Relaxed structures: AuAg3

Films of AuAg3 with (0001) faces were cut to different thicknesses. Each has the bulk's composition, and bare surfaces. The in-plane lattice was held at the bulk's, and all atoms relaxed.

The (0001) surface of AuAg3 (P63/mmc), 11.8 Å film, relaxed in PBEsol (VASP):
20
Lattice="5.7278 0 0 -2.8639 4.9604 0 0 0 22.4289" pbc="T T F"
Ag 0 1.65 6.519
Au 2.864 1.653 6.524
Ag -1.435 4.135 6.519
Ag 1.435 4.135 6.519
Ag 1.429 0.825 8.872
Ag 4.299 0.825 8.872
Au 0 3.307 8.874
Ag 2.864 3.311 8.872
Ag 0 1.653 11.214
Au 2.864 1.653 11.214
Ag -1.432 4.134 11.214
Ag 1.432 4.134 11.214
Ag 1.429 0.825 13.557
Ag 4.299 0.825 13.557
Au 0 3.307 13.555
Ag 2.864 3.311 13.557
Ag 0 1.65 15.91
Au 2.864 1.653 15.905
Ag -1.435 4.135 15.91
Ag 1.435 4.135 15.91
